Cubic Ag8SeS3 from first principles

This crystal was built from Li2S (Fm-3m) by replacing 25% of the S by Se in an ordered pattern, then replacing Li by Ag.

We optimised the atoms and lattice with plane-wave PBE in VASP, keeping the symmetry. For comparison we relaxed it with the machine-learned potential PET-OMat-S.

Computing times, on virtual CPUs of a shared server
Method | k-points | One run
PBE (VASP) | 4×4×4 | not given
r2SCAN (GPAW) | 4×4×4 | 7 min on 8 CPUs
PET-OMat-S | n/a | under 1 s on 1 CPU
One run is the wall time to compute the 12-atom cell from scratch, at fixed geometry with those k-points, plus any analysis of its bands, orbitals and charges, which differs between methods.

A machine-learned potential finds that this structure, once disturbed, distorts and gains at least 41 meV per atom. The formation energy's elemental references include the S8 molecule.

{"space_group": "Pm-3m (No. 221)", "abc_angstrom": [6.285, 6.285, 6.285], "angles": [90, 90, 90], "sites": [["Ag", "8g", 0.2555, 0.2555, 0.2555], ["Se", "1a", 0, 0, 0], ["S", "3c", 0, 0.5, 0.5]]}

Method | Formation energy (eV/atom) | Volume per atom (Å³) | Bulk modulus (GPa) | Highest TO phonon at Γ (cm⁻¹)
PBE | 0.003 | 20.69 | 63 | 211
PET-OMat-S | −0.008 | 20.76 | n/a | 208

It has no band gap in PBE.

At 0 K, PBE finds it unstable, with imaginary vibration at the zone centre (down to 32i cm⁻¹).